Relaxed structures: Zn4SSe2Te

Films of Zn4SSe2Te with (11-20) faces were cut to different thicknesses. Each has the bulk's composition, and bare surfaces. The in-plane lattice was held at the bulk's, and all atoms relaxed.

Zn4SSe2Te (R3m), relaxed in HSE06:
{"group": "R3m", "cell": {"a": 4.064, "c": 39.83}, "sites": [["S", "3a", 0, 0, 0.8128], ["Se", "3a", 0, 0, 0.0667], ["Se", "3a", 0, 0, 0.5583], ["Te", "3a", 0, 0, 0.3118], ["Zn", "3a", 0, 0, 0.0051], ["Zn", "3a", 0, 0, 0.2453], ["Zn", "3a", 0, 0, 0.4963], ["Zn", "3a", 0, 0, 0.7537]]}

Zn4SSe2Te (R3m), relaxed in r2SCAN+D3(BJ):
{"group": "R3m", "cell": {"a": 4.018, "c": 39.361}, "sites": [["S", "3a", 0, 0, 0.1871], ["Se", "3a", 0, 0, 0.4417], ["Se", "3a", 0, 0, 0.9332], ["Te", "3a", 0, 0, 0.6883], ["Zn", "3a", 0, 0, 0.2463], ["Zn", "3a", 0, 0, 0.5039], ["Zn", "3a", 0, 0, 0.7548], ["Zn", "3a", 0, 0, 0.9948]]}

The (11-20) surface of Zn4SSe2Te (R3m), 4.0 Å film, relaxed in HSE06:
16
Lattice="13.482 0.0001 0 -1.2252 6.932 0 0 0 15.0074" pbc="T T F"
Te 0.691 1.492 6.048
Se 10.432 3.346 6.333
Se 3.236 6.576 6.354
S 6.847 4.968 6.585
Zn 3.068 1.462 7.117
Zn 12.697 3.324 7.169
Zn 5.48 6.685 7.211
Zn 9.028 5.075 7.252
Zn 9.641 1.609 7.756
Zn 6.093 3.219 7.797
Zn 12.085 6.79 7.839
Zn 2.455 4.928 7.89
S 7.46 1.502 8.423
Se 3.848 3.11 8.653
Se 9.819 6.812 8.674
Te 0.079 4.958 8.96

The (11-20) surface of Zn4SSe2Te (R3m), 4.0 Å film, relaxed in PBEsol:
16
Lattice="13.3162 0 0 -1.2102 6.847 0 0 0 15.0074" pbc="T T F"
Te 0.685 1.477 6.05
Se 10.302 3.302 6.325
Se 3.197 6.5 6.343
S 6.761 4.904 6.57
Zn 3.03 1.448 7.133
Zn 12.539 3.28 7.185
Zn 5.414 6.602 7.221
Zn 8.915 5.009 7.261
Zn 9.521 1.586 7.747
Zn 6.019 3.179 7.786
Zn 11.934 6.703 7.823
Zn 2.425 4.872 7.875
S 7.366 1.481 8.438
Se 3.803 3.077 8.664
Se 9.697 6.725 8.682
Te 0.08 4.901 8.957

The (11-20) surface of Zn4SSe2Te (R3m), 4.0 Å film, relaxed in r2SCAN:
16
Lattice="13.3969 -0.0016 0 -1.2184 6.8932 0 0 0 15.0074" pbc="T T F"
Te 0.686 1.484 6.047
Se 10.366 3.332 6.338
Se 3.216 6.537 6.359
S 6.804 4.941 6.588
Zn 3.046 1.451 7.122
Zn 12.618 3.3 7.177
Zn 5.444 6.645 7.22
Zn 8.97 5.046 7.261
Zn 9.579 1.6 7.746
Zn 6.053 3.198 7.788
Zn 12.008 6.747 7.83
Zn 2.437 4.897 7.886
S 7.413 1.494 8.419
Se 3.825 3.091 8.648
Se 9.757 6.779 8.67
Te 0.077 4.93 8.96

The (11-20) surface of Zn4SSe2Te (R3m), 4.0 Å film, relaxed in r2SCAN+D3(BJ):
16
Lattice="13.3243 -0.001 0 -1.2114 6.8539 0 0 0 15.0074" pbc="T T F"
Te 0.681 1.473 6.033
Se 10.311 3.315 6.322
Se 3.195 6.493 6.343
S 6.766 4.909 6.57
Zn 3.03 1.442 7.12
Zn 12.553 3.287 7.176
Zn 5.415 6.609 7.217
Zn 8.924 5.024 7.259
Zn 9.529 1.597 7.749
Zn 6.02 3.182 7.791
Zn 11.947 6.713 7.831
Zn 2.424 4.869 7.887
S 7.372 1.482 8.437
Se 3.801 3.066 8.665
Se 9.705 6.742 8.685
Te 0.076 4.9 8.975

The (11-20) surface of Zn4SSe2Te (R3m), 6.0 Å film, relaxed in HSE06:
24
Lattice="13.482 0.0001 0 -1.2252 6.932 0 0 0 17.0147" pbc="T T F"
Te 0.628 1.255 6.108
Se 10.259 3.055 6.355
Se 3.237 6.536 6.371
S 6.77 4.865 6.551
Zn 12.61 3.241 6.76
Zn 3.096 1.522 6.86
Zn 9.005 5.011 6.927
Zn 5.544 6.744 6.979
Zn 0.003 0.252 8.507
S 7.415 1.457 8.507
Zn 9.753 1.92 8.507
Se 3.835 3.157 8.507
Zn 6.286 3.618 8.507
Te 0.082 4.898 8.507
Zn 2.708 5.401 8.507
Se 9.801 6.688 8.507
Zn 5.544 6.744 10.036
Zn 9.005 5.011 10.088
Zn 3.096 1.522 10.155
Zn 12.61 3.241 10.254
S 6.77 4.865 10.464
Se 3.237 6.536 10.644
Se 10.259 3.055 10.66
Te 0.628 1.255 10.907

The (11-20) surface of Zn4SSe2Te (R3m), 6.0 Å film, relaxed in PBEsol:
24
Lattice="13.3162 0 0 -1.2102 6.847 0 0 0 17.0147" pbc="T T F"
Te 0.618 1.234 6.123
Se 10.128 3.007 6.363
Se 3.195 6.45 6.376
S 6.681 4.795 6.557
Zn 12.452 3.19 6.813
Zn 3.052 1.495 6.909
Zn 8.89 4.937 6.981
Zn 5.471 6.65 7.031
Zn 0.01 0.279 8.507
S 7.329 1.455 8.507
Zn 9.638 1.914 8.507
Se 3.796 3.138 8.507
Zn 6.222 3.582 8.507
Te 0.089 4.859 8.507
Zn 2.684 5.357 8.507
Se 9.688 6.624 8.507
Zn 8.89 4.937 10.034
Zn 5.471 6.65 9.984
Zn 3.052 1.495 10.106
Zn 12.452 3.19 10.201
S 6.681 4.795 10.458
Se 3.195 6.45 10.639
Se 10.128 3.007 10.651
Te 0.618 1.234 10.892

The (11-20) surface of Zn4SSe2Te (R3m), 6.0 Å film, relaxed in r2SCAN:
24
Lattice="13.3969 -0.0016 0 -1.2184 6.8932 0 0 0 17.0147" pbc="T T F"
Te 0.623 1.249 6.112
Se 10.191 3.037 6.363
Se 3.218 6.5 6.379
S 6.725 4.835 6.558
Zn 12.526 3.213 6.787
Zn 3.072 1.506 6.886
Zn 8.945 4.975 6.958
Zn 5.507 6.698 7.009
Zn 0.008 0.264 8.507
S 7.37 1.456 8.507
Zn 9.693 1.915 8.507
Se 3.814 3.145 8.507
Zn 6.251 3.599 8.507
Te 0.083 4.876 8.507
Zn 2.695 5.376 8.507
Se 9.741 6.658 8.507
Zn 5.507 6.698 10.006
Zn 3.072 1.506 10.129
Zn 8.945 4.975 10.057
Zn 12.526 3.213 10.227
S 6.725 4.835 10.456
Se 3.218 6.5 10.636
Se 10.191 3.037 10.652
Te 0.623 1.249 10.903

The (11-20) surface of Zn4SSe2Te (R3m), 6.0 Å film, relaxed in r2SCAN+D3(BJ):
24
Lattice="13.3243 -0.001 0 -1.2114 6.8539 0 0 0 17.0147" pbc="T T F"
Te 0.617 1.233 6.104
Se 10.132 3.012 6.356
Se 3.198 6.458 6.372
S 6.686 4.802 6.552
Zn 12.46 3.197 6.784
Zn 3.055 1.502 6.883
Zn 8.899 4.95 6.956
Zn 5.478 6.665 7.007
Zn 0.014 0.271 8.507
S 7.33 1.45 8.507
Zn 9.645 1.911 8.507
Se 3.792 3.128 8.507
Zn 6.22 3.583 8.507
Te 0.084 4.847 8.507
Zn 2.683 5.353 8.507
Se 9.692 6.622 8.507
Zn 5.478 6.665 10.008
Zn 3.055 1.502 10.131
Zn 8.899 4.95 10.059
Zn 12.46 3.197 10.231
S 6.686 4.802 10.462
Se 3.198 6.458 10.643
Se 10.132 3.012 10.658
Te 0.617 1.233 10.91

The (11-20) surface of Zn4SSe2Te (R3m), 8.0 Å film, relaxed in HSE06:
32
Lattice="13.482 0.0001 0 -1.2252 6.932 0 0 0 19.0221" pbc="T T F"
Te 0.652 1.28 5.961
Se 10.244 3.048 6.313
Se 3.256 6.543 6.347
S 6.755 4.857 6.584
Zn 12.593 3.174 6.792
Zn 3.068 1.474 6.927
Zn 8.981 4.959 7.026
Zn 5.52 6.709 7.125
Zn 13.419 0.16 8.232
Zn 9.735 1.853 8.383
Zn 6.265 3.546 8.432
Zn 2.653 5.301 8.353
Te 0.042 4.85 8.518
S 7.409 1.421 8.6
Se 3.823 3.105 8.555
Se 9.768 6.642 8.556
S 6.796 4.887 10.422
Te 0.654 1.384 10.504
Se 10.38 3.176 10.466
Se 3.21 6.571 10.467
Zn 6.878 0.08 10.59
Zn 9.123 5.319 10.639
Zn 3.266 1.835 10.67
Zn 12.806 3.626 10.79
Zn 6.133 3.243 11.897
Zn 9.594 1.493 11.996
Zn 2.455 4.94 12.095
Zn 11.981 6.64 12.23
S 7.367 1.391 12.439
Se 3.869 3.077 12.675
Se 9.631 6.514 12.71
Te 0.039 4.746 13.061

The (11-20) surface of Zn4SSe2Te (R3m), 8.0 Å film, relaxed in PBEsol:
32
Lattice="13.3162 0 0 -1.2102 6.847 0 0 0 19.0221" pbc="T T F"
Te 0.646 1.262 5.98
Se 10.112 2.999 6.333
Se 3.216 6.457 6.365
S 6.664 4.788 6.605
Zn 12.434 3.115 6.856
Zn 3.023 1.446 6.981
Zn 8.864 4.88 7.086
Zn 5.446 6.614 7.185
Zn 13.259 0.178 8.238
Zn 9.62 1.841 8.401
Zn 2.623 5.248 8.369
Zn 6.197 3.51 8.456
Te 0.042 4.801 8.538
S 7.321 1.413 8.616
Se 3.779 3.077 8.571
Se 9.653 6.569 8.572
Se 10.259 3.145 10.45
S 6.716 4.837 10.406
Te 0.647 1.378 10.484
Se 3.174 6.501 10.451
Zn 6.802 0.086 10.566
Zn 9.015 5.265 10.621
Zn 3.228 1.825 10.653
Zn 12.654 3.601 10.785
Zn 6.051 3.191 11.838
Zn 9.469 1.457 11.936
Zn 2.418 4.869 12.041
Zn 11.829 6.539 12.166
S 7.269 1.365 12.417
Se 3.821 3.034 12.657
Se 9.507 6.423 12.689
Te 0.041 4.686 13.042

The (11-20) surface of Zn4SSe2Te (R3m), 8.0 Å film, relaxed in r2SCAN:
32
Lattice="13.3969 -0.0016 0 -1.2184 6.8932 0 0 0 19.0221" pbc="T T F"
Te 0.647 1.272 5.969
Se 10.175 3.027 6.328
Se 3.237 6.507 6.363
S 6.709 4.827 6.599
Zn 12.508 3.142 6.821
Zn 3.044 1.459 6.952
Zn 8.92 4.92 7.058
Zn 5.483 6.662 7.156
Zn 13.338 0.169 8.239
Zn 9.675 1.848 8.396
Zn 6.23 3.528 8.444
Zn 2.639 5.276 8.363
Te 0.041 4.827 8.52
S 7.363 1.417 8.606
Se 3.8 3.09 8.558
Se 9.707 6.608 8.559
S 6.754 4.863 10.416
Te 0.65 1.38 10.503
Se 10.316 3.162 10.463
Se 3.191 6.537 10.464
Zn 6.839 0.081 10.578
Zn 9.066 5.294 10.626
Zn 3.248 1.829 10.659
Zn 12.729 3.615 10.784
Zn 6.092 3.216 11.866
Zn 9.529 1.473 11.964
Zn 2.434 4.905 12.07
Zn 11.899 6.588 12.201
S 7.319 1.38 12.424
Se 3.847 3.06 12.659
Se 9.565 6.473 12.694
Te 0.038 4.719 13.053

The (11-20) surface of Zn4SSe2Te (R3m), 8.0 Å film, relaxed in r2SCAN+D3(BJ):
32
Lattice="13.3243 -0.001 0 -1.2114 6.8539 0 0 0 19.0221" pbc="T T F"
Te 0.642 1.261 5.962
Se 10.116 3.002 6.324
Se 3.219 6.466 6.357
S 6.67 4.794 6.593
Zn 12.441 3.124 6.827
Zn 3.026 1.453 6.957
Zn 8.873 4.892 7.062
Zn 5.454 6.627 7.161
Zn 13.269 0.175 8.235
Zn 9.626 1.842 8.398
Zn 6.198 3.511 8.446
Zn 2.626 5.25 8.362
Te 0.041 4.799 8.526
S 7.323 1.41 8.614
Se 3.779 3.073 8.565
Se 9.656 6.571 8.566
S 6.718 4.837 10.408
Te 0.646 1.372 10.496
Se 10.262 3.144 10.456
Se 3.173 6.5 10.457
Zn 6.804 0.084 10.576
Zn 9.02 5.269 10.625
Zn 3.232 1.823 10.66
Zn 12.663 3.602 10.787
Zn 6.06 3.2 11.861
Zn 9.479 1.465 11.96
Zn 2.421 4.88 12.065
Zn 11.835 6.551 12.195
S 7.276 1.367 12.429
Se 3.824 3.039 12.665
Se 9.51 6.429 12.698
Te 0.037 4.688 13.06

The (11-20) surface of Zn4SSe2Te (R3m), 10.0 Å film, relaxed in HSE06:
40
Lattice="13.482 0.0001 0 -1.2252 6.932 0 0 0 21.0295" pbc="T T F"
Te 0.646 1.231 5.94
Se 10.206 2.993 6.32
Se 3.251 6.526 6.366
S 6.73 4.827 6.637
Zn 12.57 3.133 6.688
Zn 3.063 1.468 6.89
Zn 8.964 4.924 6.997
Zn 5.511 6.698 7.132
Zn 13.417 0.137 8.242
Zn 9.723 1.84 8.435
Te 0.047 4.832 8.365
Zn 2.662 5.303 8.404
Se 3.827 3.106 8.508
Zn 6.269 3.559 8.538
Se 9.761 6.627 8.5
S 7.4 1.415 8.607
Zn 6.901 0.079 10.515
Te 0.634 1.335 10.515
Zn 3.239 1.797 10.515
Se 10.316 3.118 10.515
Zn 12.742 3.564 10.515
S 6.79 4.858 10.515
Zn 9.131 5.306 10.515
Se 3.225 6.544 10.515
S 7.4 1.415 12.422
Se 3.827 3.106 12.522
Zn 6.269 3.559 12.491
Se 9.761 6.627 12.53
Zn 9.723 1.84 12.594
Zn 2.662 5.303 12.626
Te 0.047 4.832 12.664
Zn 13.417 0.137 12.787
Zn 5.511 6.698 13.898
Zn 8.964 4.924 14.032
Zn 3.063 1.468 14.14
Zn 12.57 3.133 14.342
S 6.73 4.827 14.392
Se 10.206 2.993 14.71
Se 3.251 6.526 14.663
Te 0.646 1.231 15.089

The (11-20) surface of Zn4SSe2Te (R3m), 10.0 Å film, relaxed in PBEsol:
40
Lattice="13.3162 0 0 -1.2102 6.847 0 0 0 21.0295" pbc="T T F"
Te 0.64 1.208 5.977
Se 10.072 2.944 6.353
Se 3.21 6.439 6.397
S 6.639 4.759 6.671
Zn 12.41 3.075 6.761
Zn 3.018 1.438 6.959
Zn 8.848 4.847 7.072
Zn 5.436 6.604 7.208
Zn 13.256 0.151 8.265
Te 0.05 4.782 8.391
Zn 2.633 5.248 8.429
Zn 9.604 1.827 8.461
Se 3.785 3.078 8.535
Se 9.646 6.556 8.528
S 7.31 1.407 8.637
Zn 6.201 3.519 8.569
Zn 6.821 0.077 10.515
Te 0.627 1.323 10.515
Zn 3.2 1.78 10.515
Se 10.191 3.084 10.515
Zn 12.587 3.53 10.515
S 6.708 4.802 10.515
Zn 9.021 5.246 10.515
Se 3.187 6.469 10.515
S 7.31 1.407 12.392
Se 3.785 3.078 12.494
Zn 6.201 3.519 12.461
Se 9.646 6.556 12.502
Zn 9.604 1.827 12.568
Te 0.05 4.782 12.639
Zn 2.633 5.248 12.6
Zn 13.256 0.151 12.764
Zn 5.436 6.604 13.822
Zn 8.848 4.847 13.957
Zn 3.018 1.438 14.071
Zn 12.41 3.075 14.268
S 6.639 4.759 14.358
Se 3.21 6.439 14.632
Se 10.072 2.944 14.676
Te 0.64 1.208 15.053

The (11-20) surface of Zn4SSe2Te (R3m), 10.0 Å film, relaxed in r2SCAN:
40
Lattice="13.3969 -0.0016 0 -1.2184 6.8932 0 0 0 21.0295" pbc="T T F"
Te 0.641 1.224 5.954
Se 10.136 2.972 6.341
Se 3.233 6.49 6.387
Zn 12.485 3.101 6.724
S 6.685 4.797 6.658
Zn 3.038 1.452 6.924
Zn 8.904 4.885 7.038
Zn 5.473 6.652 7.172
Zn 13.335 0.142 8.251
Te 0.047 4.808 8.373
Zn 2.647 5.276 8.416
Zn 9.661 1.833 8.451
Se 3.805 3.091 8.52
Se 9.7 6.594 8.512
S 7.353 1.41 8.622
Zn 6.233 3.538 8.553
Zn 6.86 0.077 10.515
Te 0.63 1.331 10.515
Zn 3.22 1.788 10.515
Se 10.251 3.104 10.515
Zn 12.664 3.55 10.515
S 6.747 4.832 10.515
Zn 9.074 5.279 10.515
Se 3.206 6.509 10.515
S 7.353 1.41 12.408
Se 3.805 3.091 12.51
Zn 6.233 3.538 12.476
Se 9.7 6.594 12.518
Zn 9.661 1.833 12.579
Zn 2.647 5.276 12.613
Te 0.047 4.808 12.656
Zn 13.335 0.142 12.778
Zn 5.473 6.652 13.857
Zn 8.904 4.885 13.991
Zn 3.038 1.452 14.106
Zn 12.485 3.101 14.305
S 6.685 4.797 14.371
Se 3.233 6.49 14.643
Se 10.136 2.972 14.688
Te 0.641 1.224 15.076

The (11-20) surface of Zn4SSe2Te (R3m), 10.0 Å film, relaxed in r2SCAN+D3(BJ):
40
Lattice="13.3243 -0.001 0 -1.2114 6.8539 0 0 0 21.0295" pbc="T T F"
Te 0.636 1.21 5.953
Se 10.077 2.947 6.343
Se 3.213 6.448 6.388
Zn 12.417 3.083 6.732
S 6.645 4.764 6.66
Zn 3.021 1.447 6.932
Zn 8.857 4.858 7.046
Zn 5.444 6.617 7.18
Zn 13.266 0.149 8.255
Te 0.047 4.78 8.381
Zn 2.635 5.25 8.423
Zn 9.611 1.826 8.457
Se 3.784 3.074 8.528
Se 9.649 6.558 8.52
S 7.313 1.404 8.631
Zn 6.201 3.521 8.562
Zn 6.824 0.077 10.515
Te 0.626 1.322 10.515
Zn 3.203 1.779 10.515
Se 10.195 3.087 10.515
Zn 12.595 3.533 10.515
S 6.711 4.805 10.515
Zn 9.027 5.253 10.515
Se 3.188 6.471 10.515
S 7.313 1.404 12.398
Se 3.784 3.074 12.501
Zn 6.201 3.521 12.468
Se 9.649 6.558 12.509
Zn 9.611 1.826 12.572
Te 0.047 4.78 12.649
Zn 2.635 5.25 12.607
Zn 13.266 0.149 12.774
Zn 5.444 6.617 13.849
Zn 8.857 4.858 13.983
Zn 3.021 1.447 14.098
Zn 12.417 3.083 14.298
S 6.645 4.764 14.369
Se 3.213 6.448 14.642
Se 10.077 2.947 14.687
Te 0.636 1.21 15.076
